Crystal record: CsLi2Sb (Fm-3m)

CsLi2Sb was modelled from NaLi2Sb (Fm-3m) by replacing Na by Cs.

We optimised the atoms and lattice with plane-wave r2SCAN in GPAW, keeping the symmetry. We then ran G0W0@LDA (ABINIT) on the result. For comparison we relaxed it with the machine-learned potential MACE-MPA-0.

Computing times, on virtual CPUs of a shared server
Method | k-points | One run
r2SCAN (GPAW) | 10×10×10 | 2.5 min on 2 CPUs
r2SCAN (VASP) | 10×10×10 | not given
SCAN (VASP) | 10×10×10 | not given
HSEsol (VASP) | 5×5×5 | not given
G0W0@LDA (ABINIT) | 4×4×4 | not given
MACE-MPA-0 | n/a | under 1 s on 1 CPU
One run is the wall time to compute the 4-atom cell from scratch, at fixed geometry with those k-points, plus any analysis of its bands, orbitals and charges, which differs between methods.

A machine-learned potential finds that this structure, once disturbed, distorts and gains at least 249 meV per atom. The G0W0@LDA gap is rough, as its k-mesh is coarse.

The crystal is cubic (Fm-3m). Its primitive cell in JSON:
{"lattice_angstrom": [[0.0, 3.8465, 3.8465], [3.8465, 0.0, 3.8465], [3.8465, 3.8465, 0.0]], "species": ["Li", "Li", "Cs", "Sb"], "fractional": [[0.25, 0.25, 0.25], [0.75, 0.75, 0.75], [0.5, 0.5, 0.5], [0.0, 0.0, 0.0]]}

At 0 K, r2SCAN finds no imaginary vibration at the zone centre, though PBE+D4 in the program VASP finds it unstable against strain.

Property | Method and value
Band gap (eV) | r2SCAN gives 1.10, G0W0@LDA gives 1.25
Formation energy (eV/atom) | r2SCAN gives −0.444, MACE-MPA-0 gives −0.312
Volume per atom (Å³) | r2SCAN gives 28.46, MACE-MPA-0 gives 27.75
Highest TO phonon at Γ (cm⁻¹) | r2SCAN gives 188, MACE-MPA-0 gives 197

In r2SCAN the gap is indirect; the valence edge is mainly Sb p; the conduction edge is mainly Li s and Cs d. Local-orbital PBEsol in the program SIESTA disagrees on the band gap, giving 0.71 eV. PBE+D4 in the program VASP disagrees on the band gap, giving 0.71 eV.